Relaxed structures: Ga4SeS3

Biaxial strain was applied to Ga4SeS3 in the (0001) plane. Positive strain is tensile. The atoms and the rest of the lattice relaxed, so that the only stress is the imposed one.

Ga4SeS3 (P3m1), +0.5% biaxial strain in the (0001) plane, relaxed in PBE+D3(BJ) (VASP):
{"group": "P3m1", "cell": {"a": 3.651, "c": 15.506}, "sites": [["Ga", "1a", 0, 0, 0.1686], ["Ga", "1a", 0, 0, 0.3266], ["Ga", "1c", "2/3", "1/3", 0.6763], ["Ga", "1c", "2/3", "1/3", 0.8339], ["S", "1a", 0, 0, 0.9024], ["S", "1c", "2/3", "1/3", 0.1004], ["S", "1c", "2/3", "1/3", 0.395], ["Se", "1a", 0, 0, 0.5968]]}

Ga4SeS3 (P3m1), +1% biaxial strain in the (0001) plane, relaxed in PBE+D3(BJ) (VASP):
{"group": "P3m1", "cell": {"a": 3.669, "c": 15.462}, "sites": [["Ga", "1a", 0, 0, 0.1683], ["Ga", "1a", 0, 0, 0.3268], ["Ga", "1c", "2/3", "1/3", 0.6761], ["Ga", "1c", "2/3", "1/3", 0.8342], ["S", "1a", 0, 0, 0.9023], ["S", "1c", "2/3", "1/3", 0.1005], ["S", "1c", "2/3", "1/3", 0.3949], ["Se", "1a", 0, 0, 0.5969]]}

Ga4SeS3 (P3m1), +1.5% biaxial strain in the (0001) plane, relaxed in PBE+D3(BJ) (VASP):
{"group": "P3m1", "cell": {"a": 3.687, "c": 15.422}, "sites": [["Ga", "1a", 0, 0, 0.168], ["Ga", "1a", 0, 0, 0.327], ["Ga", "1c", "2/3", "1/3", 0.6759], ["Ga", "1c", "2/3", "1/3", 0.8345], ["S", "1a", 0, 0, 0.9021], ["S", "1c", "2/3", "1/3", 0.1006], ["S", "1c", "2/3", "1/3", 0.3947], ["Se", "1a", 0, 0, 0.5971]]}

Ga4SeS3 (P3m1), +1.5% biaxial strain in the (0001) plane, other dimensions held, relaxed in PBE+D3(BJ) (VASP):
{"group": "P3m1", "cell": {"a": 3.687, "c": 15.548}, "sites": [["Ga", "1a", 0, 0, 0.1686], ["Ga", "1a", 0, 0, 0.3265], ["Ga", "1c", "2/3", "1/3", 0.6764], ["Ga", "1c", "2/3", "1/3", 0.8339], ["S", "1a", 0, 0, 0.9012], ["S", "1c", "2/3", "1/3", 0.1016], ["S", "1c", "2/3", "1/3", 0.3938], ["Se", "1a", 0, 0, 0.5981]]}
